LiFe2P2O8 (Cm)

The starting structure is Materials Project mp-767222.

Method
VASP relaxed the atoms and the lattice in PBE+U, with PBE PAW potentials (Li_sv, O, P, Fe_pv), a 520 eV cutoff, Gaussian smearing of 0.05 eV, U = 5.3 eV on Fe d and 5×4×3 k-points along the computed cell's own vectors. r2SCAN was run once at that geometry, with no U, from the same starting spins. The spins are collinear and spin–orbit coupling is left out, so no moment has an orbital part. An atom's moment is the part within a sphere round it, so the atoms' moments needn't add up to the cell's. In a test, such moments on V to Ni lay typically 0.2 to 0.4 μB from measured ordered moments. In a test, a search of spin orders like the one below ended with antiparallel spins for three in four known antiferromagnets, and with parallel ones for seven in eight ferromagnets.

Computing times, on virtual CPUs of a shared Intel Xeon server
Method | k-points | Work | Runs | Total CPU time
PBE+U (VASP) | 5×4×3 | 1 cell of 26 atoms, relaxed | 8 | 6.3 h
r2SCAN (VASP) | 5×4×3 | 1 cell of 26 atoms, fixed geometry | 1 | 1.7 h
A total includes any relaxation, mostly from another method's geometry, and further runs for band edges, spin states, other properties or references, whose cells and meshes can differ.

The PBE+U formation energy is against the pure elements, each relaxed by the same method but with no U on Fe. It includes the fitted corrections of Wang et al. (2021) that the Materials Project uses: −0.687 eV for each O and −2.256 eV for each Fe. In a test on known compounds, such values lay typically 0.05 eV per atom from measured enthalpies, and over 0.18 in one case of ten. It doesn't show whether the crystal is stable against other compounds.

Structure
The crystal is monoclinic (Cm). Its 26-atom cell in JSON:
{"lattice_angstrom": [[-4.0684, 2.7066, 0.0132], [0.1141, 0.0, -6.394], [-4.0684, -8.1198, 0.0132]], "species": ["Li", "Li", "O", "O", "O", "O", "O", "O", "O", "O", "O", "O", "O", "O", "O", "O", "O", "O", "P", "P", "P", "P", "Fe", "Fe", "Fe", "Fe"], "fractional": [[0.5137, 0.7378, 0.8379], [0.0137, 0.7378, 0.3379], [0.6476, 0.0402, 0.8825], [0.4319, 0.2264, 0.6534], [0.1961, 0.2264, 0.8893], [0.6309, 0.4424, 0.877], [0.8739, 0.5494, 0.6246], [0.3197, 0.7593, 0.6186], [0.0877, 0.7593, 0.8506], [0.8616, 0.9436, 0.6205], [0.1476, 0.0402, 0.3825], [0.9319, 0.2264, 0.1534], [0.6961, 0.2264, 0.3893], [0.1309, 0.4424, 0.377], [0.3739, 0.5494, 0.1246], [0.8197, 0.7593, 0.1186], [0.5877, 0.7593, 0.3506], [0.3616, 0.9436, 0.1205], [0.4819, 0.2353, 0.8273], [0.0245, 0.7512, 0.6748], [0.9819, 0.2353, 0.3273], [0.5245, 0.7512, 0.1748], [0.5131, 0.0039, 0.5044], [0.5087, 0.4835, 0.5029], [0.0131, 0.0039, 0.0044], [0.0087, 0.4835, 0.0029]]}

Spin moments in μB, in the same order of atoms:
PBE+U: 0.00 0.00 −0.07 0.08 −0.09 −0.02 0.03 0.07 −0.05 0.09 0.07 −0.08 0.09 0.02 −0.03 −0.07 0.05 −0.09 −0.01 0.01 0.01 −0.01 4.34 3.77 −4.34 −3.77
r2SCAN: 0.00 0.00 −0.07 0.11 −0.12 −0.05 0.06 0.08 −0.07 0.10 0.07 −0.11 0.12 0.05 −0.06 −0.08 0.07 −0.10 −0.01 0.01 0.01 −0.01 4.08 3.86 −4.08 −3.86

Results
Net spin moment of the 26-atom cell: PBE+U gives 0.00 μB, r2SCAN gives 0.00 μB
Formation energy: PBE+U gives −2.403 eV/atom
Volume: PBE+U gives 10.83 Å³ per atom

In PBE+U the state given has antiparallel spins that cancel, and a gap at the computed k-points. Its spins started with sizes of 5 μB on Fe. The cell was doubled to hold this order. The crystal was first relaxed from a start with parallel spins, and two other patterns of signs were then tried at that geometry. The lower lay 9 meV per atom of Fe below the first state, so it was relaxed in its turn and is the one given. The first had parallel spins, with a net moment of 18.00 μB for this cell. So small a difference leaves the true order open. The relaxation kept the symmetry of the atoms and their starting spins. Any distortions of under 0.02 Å were then averaged out.